Relaxed structures: InGa3As4

In InGa3As4, every As atom was replaced by N, P or Sb. Each began in the structure of InGa3As4, and the atoms and the lattice relaxed within its symmetry.

InGa3As4 (R3m), relaxed in r2SCAN (our DFT code):
{"group": "R3m", "cell": {"a": 4.084, "c": 40.145}, "sites": [["As", "3a", 0, 0, 0.1863], ["As", "3a", 0, 0, 0.4387], ["As", "3a", 0, 0, 0.6916], ["As", "3a", 0, 0, 0.9339], ["Ga", "3a", 0, 0, 0.2475], ["Ga", "3a", 0, 0, 0.4999], ["Ga", "3a", 0, 0, 0.7525], ["In", "3a", 0, 0, 0.9996]]}

InGa3As4 (R3m), relaxed in PBEsol (our DFT code):
{"group": "R3m", "cell": {"a": 4.077, "c": 40.058}, "sites": [["As", "3a", 0, 0, 0.0661], ["As", "3a", 0, 0, 0.3084], ["As", "3a", 0, 0, 0.5613], ["As", "3a", 0, 0, 0.8137], ["Ga", "3a", 0, 0, 0.2475], ["Ga", "3a", 0, 0, 0.5], ["Ga", "3a", 0, 0, 0.7524], ["In", "3a", 0, 0, 0.0005]]}

InGa3As4 (R3m), relaxed in LDA (CP2K):
{"group": "R3m", "cell": {"a": 4.05, "c": 39.797}, "sites": [["As", "3a", 0, 0, 0.0661], ["As", "3a", 0, 0, 0.3084], ["As", "3a", 0, 0, 0.5613], ["As", "3a", 0, 0, 0.8137], ["Ga", "3a", 0, 0, 0.2475], ["Ga", "3a", 0, 0, 0.5], ["Ga", "3a", 0, 0, 0.7524], ["In", "3a", 0, 0, 0.0006]]}

InGa3N4 (R3m), relaxed in LDA (CP2K):
{"group": "R3m", "cell": {"a": 3.247, "c": 32.071}, "sites": [["Ga", "3a", 0, 0, 0.2467], ["Ga", "3a", 0, 0, 0.5003], ["Ga", "3a", 0, 0, 0.7537], ["In", "3a", 0, 0, 0.0006], ["N", "3a", 0, 0, 0.0678], ["N", "3a", 0, 0, 0.3062], ["N", "3a", 0, 0, 0.5606], ["N", "3a", 0, 0, 0.8141]]}

InGa3P4 (R3m), relaxed in r2SCAN (our DFT code):
{"group": "R3m", "cell": {"a": 3.932, "c": 38.696}, "sites": [["Ga", "3a", 0, 0, 0.2473], ["Ga", "3a", 0, 0, 0.4999], ["Ga", "3a", 0, 0, 0.7526], ["In", "3a", 0, 0, 0.9995], ["P", "3a", 0, 0, 0.1862], ["P", "3a", 0, 0, 0.4389], ["P", "3a", 0, 0, 0.692], ["P", "3a", 0, 0, 0.9336]]}

InGa3P4 (R3m), relaxed in LDA (CP2K):
{"group": "R3m", "cell": {"a": 3.894, "c": 38.322}, "sites": [["Ga", "3a", 0, 0, 0.2473], ["Ga", "3a", 0, 0, 0.5], ["Ga", "3a", 0, 0, 0.7526], ["In", "3a", 0, 0, 0.0006], ["P", "3a", 0, 0, 0.0664], ["P", "3a", 0, 0, 0.3081], ["P", "3a", 0, 0, 0.5611], ["P", "3a", 0, 0, 0.8138]]}

InGa3Sb4 (R3m), relaxed in r2SCAN (our DFT code):
{"group": "R3m", "cell": {"a": 4.413, "c": 43.288}, "sites": [["Ga", "3a", 0, 0, 0.2478], ["Ga", "3a", 0, 0, 0.5], ["Ga", "3a", 0, 0, 0.7523], ["In", "3a", 0, 0, 0.9995], ["Sb", "3a", 0, 0, 0.1864], ["Sb", "3a", 0, 0, 0.4386], ["Sb", "3a", 0, 0, 0.6911], ["Sb", "3a", 0, 0, 0.9342]]}

InGa3P4 (R3m), held on the lattice of InGa3As4, relaxed in r2SCAN (our DFT code):
{"group": "R3m", "cell": {"a": 4.084, "c": 40.146}, "sites": [["Ga", "3a", 0, 0, 0.2473], ["Ga", "3a", 0, 0, 0.4998], ["Ga", "3a", 0, 0, 0.7523], ["In", "3a", 0, 0, 0.0001], ["P", "3a", 0, 0, 0.1863], ["P", "3a", 0, 0, 0.4388], ["P", "3a", 0, 0, 0.6916], ["P", "3a", 0, 0, 0.9339]]}

InGa3P4 (R3m), held on the lattice of InGa3As4, relaxed in PBEsol (our DFT code):
{"group": "R3m", "cell": {"a": 4.077, "c": 40.058}, "sites": [["Ga", "3a", 0, 0, 0.2474], ["Ga", "3a", 0, 0, 0.4998], ["Ga", "3a", 0, 0, 0.7523], ["In", "3a", 0, 0, 0], ["P", "3a", 0, 0, 0.1863], ["P", "3a", 0, 0, 0.4387], ["P", "3a", 0, 0, 0.6915], ["P", "3a", 0, 0, 0.934]]}

InGa3P4 (R3m), held on the lattice of InGa3As4, relaxed in LDA (CP2K):
{"group": "R3m", "cell": {"a": 4.05, "c": 39.798}, "sites": [["Ga", "3a", 0, 0, 0.2477], ["Ga", "3a", 0, 0, 0.5002], ["Ga", "3a", 0, 0, 0.7526], ["In", "3a", 0, 0, 0], ["P", "3a", 0, 0, 0.0661], ["P", "3a", 0, 0, 0.3085], ["P", "3a", 0, 0, 0.5612], ["P", "3a", 0, 0, 0.8137]]}
